Relaxed structures: C4H8N2O4

In C4H8N2O4, every O atom was replaced by S, Se or Te. Each began in the structure of C4H8N2O4, and the atoms and the lattice relaxed within its symmetry.

C4H8N2O4 (C2/m), relaxed in r2SCAN+D3(BJ) (our DFT code):
{"group": "C2/m", "cell": {"a": 8.141, "b": 10.428, "c": 4.098, "beta": 110.0}, "sites": [["C", "4i", 0.0657, 0, 0.9626], ["C", "4i", 0.2225, 0, 0.8641], ["H", "8j", 0.0561, 0.3398, 0.3586], ["H", "8j", 0.0975, 0.2272, 0.6633], ["N", "4h", 0, 0.2838, 0.5], ["O", "8j", 0.2183, 0.3921, 0.174]]}

C4H8N2O4 (C2/m), relaxed in optPBE-vdW (VASP):
{"group": "C2/m", "cell": {"a": 8.209, "b": 10.559, "c": 4.194, "beta": 110.1}, "sites": [["C", "4i", 0.0653, 0, 0.9621], ["C", "4i", 0.2194, 0, 0.8603], ["H", "8j", 0.0579, 0.3428, 0.3634], ["H", "8j", 0.0965, 0.2306, 0.6633], ["N", "4h", 0, 0.2872, 0.5], ["O", "8j", 0.2215, 0.3921, 0.1799]]}

C4H8N2O4 (C2/m), relaxed in HSE06+D3(BJ) (our DFT code):
{"group": "C2/m", "cell": {"a": 8.025, "b": 10.445, "c": 4.254, "beta": 109.8}, "sites": [["C", "4i", 0.065, 0, 0.9599], ["C", "4i", 0.2211, 0, 0.8542], ["H", "8j", 0.0582, 0.3411, 0.3648], ["H", "8j", 0.0976, 0.2286, 0.6576], ["N", "4h", 0, 0.2856, 0.5], ["O", "8j", 0.2208, 0.3927, 0.1862]]}

C4H8N2O4 (C2/m), relaxed in vdW-DF (SIESTA):
{"group": "C2/m", "cell": {"a": 8.264, "b": 10.557, "c": 4.265, "beta": 110.36}, "sites": [["C", "4i", 0.0659, 0, 0.9611], ["C", "4i", 0.2199, 0, 0.8528], ["H", "8j", 0.0599, 0.3444, 0.3662], ["H", "8j", 0.0967, 0.2306, 0.6642], ["N", "4h", 0, 0.2883, 0.5], ["O", "8j", 0.2222, 0.391, 0.1884]]}

C4H8N2S4 (C2/m), relaxed in rVV10 (our DFT code):
{"group": "C2/m", "cell": {"a": 10.033, "b": 12.36, "c": 4.139, "beta": 103.32}, "sites": [["C", "4i", 0.0553, 0, 0.961], ["C", "4i", 0.1844, 0, 0.879], ["H", "8j", 0.0549, 0.336, 0.3702], ["H", "8j", 0.0709, 0.2382, 0.66], ["N", "4h", 0, 0.2875, 0.5], ["S", "8j", 0.2465, 0.3759, 0.159]]}

C4H8N2S4 (C2/m), relaxed in HSE06+D3(BJ) (our DFT code):
{"group": "C2/m", "cell": {"a": 9.859, "b": 12.302, "c": 4.228, "beta": 103.68}, "sites": [["C", "4i", 0.0553, 0, 0.9611], ["C", "4i", 0.1858, 0, 0.8776], ["H", "8j", 0.055, 0.3358, 0.3745], ["H", "8j", 0.0712, 0.2387, 0.656], ["N", "4h", 0, 0.2877, 0.5], ["S", "8j", 0.2456, 0.377, 0.1612]]}

C4H8N2Se4 (C2/m), unstable to distortion according to a learned potential, relaxed in rVV10 (our DFT code):
{"group": "C2/m", "cell": {"a": 10.689, "b": 12.767, "c": 4.119, "beta": 100.58}, "sites": [["C", "4i", 0.0532, 0, 0.9614], ["C", "4i", 0.173, 0, 0.879], ["H", "8j", 0.0542, 0.3368, 0.3705], ["H", "8j", 0.0639, 0.2425, 0.6584], ["N", "4h", 0, 0.2902, 0.5], ["Se", "8j", 0.2466, 0.1316, 0.8376]]}

C4H8N2Se4 (C2/m), unstable to distortion according to a learned potential, relaxed in optPBE-vdW (VASP):
{"group": "C2/m", "cell": {"a": 10.563, "b": 12.992, "c": 4.324, "beta": 101.36}, "sites": [["C", "4i", 0.0532, 0, 0.9616], ["C", "4i", 0.1744, 0, 0.8809], ["H", "8j", 0.0547, 0.3354, 0.3782], ["H", "8j", 0.0641, 0.2426, 0.6541], ["N", "4h", 0, 0.2895, 0.5], ["Se", "8j", 0.2477, 0.1293, 0.8425]]}

C4H8N2Se4 (C2/m), unstable to distortion according to a learned potential, relaxed in HSE06+D3(BJ) (our DFT code):
{"group": "C2/m", "cell": {"a": 10.364, "b": 12.803, "c": 4.239, "beta": 101.77}, "sites": [["C", "4i", 0.0534, 0, 0.9617], ["C", "4i", 0.1771, 0, 0.8809], ["H", "8j", 0.0549, 0.3356, 0.3772], ["H", "8j", 0.065, 0.2424, 0.6556], ["N", "4h", 0, 0.2896, 0.5], ["Se", "8j", 0.2489, 0.1288, 0.8434]]}

C4H8N2Se4 (C2/m), unstable to distortion according to a learned potential, relaxed in vdW-DF (SIESTA):
{"group": "C2/m", "cell": {"a": 10.439, "b": 13.244, "c": 4.571, "beta": 103.16}, "sites": [["C", "4i", 0.0534, 0, 0.957], ["C", "4i", 0.1753, 0, 0.8678], ["H", "8j", 0.0564, 0.3398, 0.3859], ["H", "8j", 0.066, 0.2472, 0.6517], ["N", "4h", 0, 0.2943, 0.5], ["Se", "8j", 0.2487, 0.1287, 0.8249]]}

C4H8N2Te4 (C2/m), relaxed in r2SCAN+D3(BJ) (our DFT code):
{"group": "C2/m", "cell": {"a": 11.374, "b": 14.181, "c": 3.549, "beta": 92.74}, "sites": [["C", "4i", 0.0549, 0, 0.9881], ["C", "4i", 0.1709, 0, 0.9632], ["H", "8j", 0.0494, 0.2963, 0.334], ["H", "8j", 0.0588, 0.212, 0.6595], ["N", "4h", 0, 0.2536, 0.5], ["Te", "8j", 0.2457, 0.3675, 0.0347]]}

C4H8N2Te4 (C2/m), relaxed in rVV10 (our DFT code):
{"group": "C2/m", "cell": {"a": 11.474, "b": 14.335, "c": 3.616, "beta": 93.05}, "sites": [["C", "4i", 0.0546, 0, 0.9843], ["C", "4i", 0.1697, 0, 0.952], ["H", "8j", 0.0489, 0.2999, 0.3345], ["H", "8j", 0.0593, 0.2154, 0.6577], ["N", "4h", 0, 0.2571, 0.5], ["Te", "8j", 0.2458, 0.3672, 0.0484]]}

C4H8N2Te4 (C2/m), relaxed in HSE06+D3(BJ) (our DFT code):
{"group": "C2/m", "cell": {"a": 11.299, "b": 14.043, "c": 3.48, "beta": 92.48}, "sites": [["C", "4i", 0.0552, 0, 0.9881], ["C", "4i", 0.1718, 0, 0.9636], ["H", "8j", 0.05, 0.2978, 0.3312], ["H", "8j", 0.059, 0.2128, 0.6615], ["N", "4h", 0, 0.2547, 0.5], ["Te", "8j", 0.2458, 0.3667, 0.0345]]}
